Relaxed structures: Y3GaSe2

Biaxial strain was applied to Y3GaSe2 in the (001) plane. Positive strain is tensile. Indices refer to the conventional cell of the ordered crystal (Immm). The atoms and the rest of the lattice relaxed, so that the only stress is the imposed one.

Y3GaSe2 (Immm), relaxed in HSE06:
{"group": "Immm", "cell": {"a": 3.991, "b": 5.817, "c": 12.673}, "sites": [["Ga", "2d", 0, 0.5, 0], ["Se", "4j", 0, 0.5, 0.331], ["Y", "2a", 0, 0, 0], ["Y", "4i", 0, 0, 0.3352]]}

Y3GaSe2 (Immm), relaxed in HSE03:
{"group": "Immm", "cell": {"a": 3.994, "b": 5.819, "c": 12.675}, "sites": [["Ga", "2d", 0, 0.5, 0], ["Se", "4j", 0, 0.5, 0.3311], ["Y", "2a", 0, 0, 0], ["Y", "4i", 0, 0, 0.3349]]}

Y3GaSe2 (Immm), -2% biaxial strain in the (001) plane, relaxed in r2SCAN:
{"group": "Immm", "cell": {"a": 3.934, "b": 5.703, "c": 12.843}, "sites": [["Ga", "2d", 0, 0.5, 0], ["Se", "4j", 0, 0.5, 0.3306], ["Y", "2a", 0, 0, 0], ["Y", "4i", 0, 0, 0.3363]]}

Y3GaSe2 (Immm), -2% biaxial strain in the (001) plane, relaxed in PBEsol:
{"group": "Immm", "cell": {"a": 3.871, "b": 5.627, "c": 12.683}, "sites": [["Ga", "2d", 0, 0.5, 0], ["Se", "4j", 0, 0.5, 0.3321], ["Y", "2a", 0, 0, 0], ["Y", "4i", 0, 0, 0.3328]]}

Y3GaSe2 (Immm), -2% biaxial strain in the (001) plane, relaxed in HSE06:
{"group": "Immm", "cell": {"a": 3.912, "b": 5.701, "c": 12.852}, "sites": [["Ga", "2d", 0, 0.5, 0], ["Se", "4j", 0, 0.5, 0.3308], ["Y", "2a", 0, 0, 0], ["Y", "4i", 0, 0, 0.335]]}

Y3GaSe2 (Immm), -2% biaxial strain in the (001) plane, relaxed in HSE03:
{"group": "Immm", "cell": {"a": 3.915, "b": 5.703, "c": 12.855}, "sites": [["Ga", "2d", 0, 0.5, 0], ["Se", "4j", 0, 0.5, 0.331], ["Y", "2a", 0, 0, 0], ["Y", "4i", 0, 0, 0.3346]]}

Y3GaSe2 (Immm), -1% biaxial strain in the (001) plane, relaxed in r2SCAN:
{"group": "Immm", "cell": {"a": 3.975, "b": 5.762, "c": 12.751}, "sites": [["Ga", "2d", 0, 0.5, 0], ["Se", "4j", 0, 0.5, 0.3307], ["Y", "2a", 0, 0, 0], ["Y", "4i", 0, 0, 0.3364]]}

Y3GaSe2 (Immm), -1% biaxial strain in the (001) plane, relaxed in PBEsol:
{"group": "Immm", "cell": {"a": 3.911, "b": 5.684, "c": 12.587}, "sites": [["Ga", "2d", 0, 0.5, 0], ["Se", "4j", 0, 0.5, 0.3321], ["Y", "2a", 0, 0, 0], ["Y", "4i", 0, 0, 0.3329]]}

Y3GaSe2 (Immm), -1% biaxial strain in the (001) plane, relaxed in HSE06:
{"group": "Immm", "cell": {"a": 3.952, "b": 5.759, "c": 12.76}, "sites": [["Ga", "2d", 0, 0.5, 0], ["Se", "4j", 0, 0.5, 0.3309], ["Y", "2a", 0, 0, 0], ["Y", "4i", 0, 0, 0.3351]]}

Y3GaSe2 (Immm), -1% biaxial strain in the (001) plane, relaxed in HSE03:
{"group": "Immm", "cell": {"a": 3.955, "b": 5.761, "c": 12.763}, "sites": [["Ga", "2d", 0, 0.5, 0], ["Se", "4j", 0, 0.5, 0.331], ["Y", "2a", 0, 0, 0], ["Y", "4i", 0, 0, 0.3348]]}

Y3GaSe2 (Immm), +1% biaxial strain in the (001) plane, relaxed in r2SCAN:
{"group": "Immm", "cell": {"a": 4.055, "b": 5.878, "c": 12.575}, "sites": [["Ga", "2d", 0, 0.5, 0], ["Se", "4j", 0, 0.5, 0.3309], ["Y", "2a", 0, 0, 0], ["Y", "4i", 0, 0, 0.3367]]}

Y3GaSe2 (Immm), +1% biaxial strain in the (001) plane, relaxed in PBEsol:
{"group": "Immm", "cell": {"a": 3.99, "b": 5.799, "c": 12.402}, "sites": [["Ga", "2d", 0, 0.5, 0], ["Se", "4j", 0, 0.5, 0.3321], ["Y", "2a", 0, 0, 0], ["Y", "4i", 0, 0, 0.3331]]}

Y3GaSe2 (Immm), +1% biaxial strain in the (001) plane, relaxed in HSE06:
{"group": "Immm", "cell": {"a": 4.032, "b": 5.875, "c": 12.586}, "sites": [["Ga", "2d", 0, 0.5, 0], ["Se", "4j", 0, 0.5, 0.331], ["Y", "2a", 0, 0, 0], ["Y", "4i", 0, 0, 0.3353]]}

Y3GaSe2 (Immm), +1% biaxial strain in the (001) plane, relaxed in HSE03:
{"group": "Immm", "cell": {"a": 4.034, "b": 5.877, "c": 12.586}, "sites": [["Ga", "2d", 0, 0.5, 0], ["Se", "4j", 0, 0.5, 0.3312], ["Y", "2a", 0, 0, 0], ["Y", "4i", 0, 0, 0.335]]}

Y3GaSe2 (Immm), +2% biaxial strain in the (001) plane, relaxed in r2SCAN:
{"group": "Immm", "cell": {"a": 4.095, "b": 5.936, "c": 12.489}, "sites": [["Ga", "2d", 0, 0.5, 0], ["Se", "4j", 0, 0.5, 0.331], ["Y", "2a", 0, 0, 0], ["Y", "4i", 0, 0, 0.3368]]}

Y3GaSe2 (Immm), +2% biaxial strain in the (001) plane, relaxed in PBEsol:
{"group": "Immm", "cell": {"a": 4.029, "b": 5.857, "c": 12.314}, "sites": [["Ga", "2d", 0, 0.5, 0], ["Se", "4j", 0, 0.5, 0.3322], ["Y", "2a", 0, 0, 0], ["Y", "4i", 0, 0, 0.3332]]}

Y3GaSe2 (Immm), +2% biaxial strain in the (001) plane, relaxed in HSE06:
{"group": "Immm", "cell": {"a": 4.072, "b": 5.934, "c": 12.503}, "sites": [["Ga", "2d", 0, 0.5, 0], ["Se", "4j", 0, 0.5, 0.3312], ["Y", "2a", 0, 0, 0], ["Y", "4i", 0, 0, 0.3354]]}

Y3GaSe2 (Immm), +2% biaxial strain in the (001) plane, relaxed in HSE03:
{"group": "Immm", "cell": {"a": 4.074, "b": 5.935, "c": 12.503}, "sites": [["Ga", "2d", 0, 0.5, 0], ["Se", "4j", 0, 0.5, 0.3313], ["Y", "2a", 0, 0, 0], ["Y", "4i", 0, 0, 0.335]]}

Y3GaSe2 (Immm), +2% biaxial strain in the (001) plane, other dimensions held, relaxed in r2SCAN:
{"group": "Immm", "cell": {"a": 4.095, "b": 5.936, "c": 12.662}, "sites": [["Ga", "2d", 0, 0.5, 0], ["Se", "4j", 0, 0.5, 0.3307], ["Y", "2a", 0, 0, 0], ["Y", "4i", 0, 0, 0.3373]]}

Y3GaSe2 (Immm), +2% biaxial strain in the (001) plane, other dimensions held, relaxed in PBEsol:
{"group": "Immm", "cell": {"a": 4.029, "b": 5.857, "c": 12.493}, "sites": [["Ga", "2d", 0, 0.5, 0], ["Se", "4j", 0, 0.5, 0.3319], ["Y", "2a", 0, 0, 0], ["Y", "4i", 0, 0, 0.3336]]}

Y3GaSe2 (Immm), +2% biaxial strain in the (001) plane, other dimensions held, relaxed in HSE06:
{"group": "Immm", "cell": {"a": 4.072, "b": 5.934, "c": 12.669}, "sites": [["Ga", "2d", 0, 0.5, 0], ["Se", "4j", 0, 0.5, 0.3308], ["Y", "2a", 0, 0, 0], ["Y", "4i", 0, 0, 0.3358]]}

Y3GaSe2 (Immm), +2% biaxial strain in the (001) plane, other dimensions held, relaxed in HSE03:
{"group": "Immm", "cell": {"a": 4.074, "b": 5.935, "c": 12.672}, "sites": [["Ga", "2d", 0, 0.5, 0], ["Se", "4j", 0, 0.5, 0.331], ["Y", "2a", 0, 0, 0], ["Y", "4i", 0, 0, 0.3355]]}
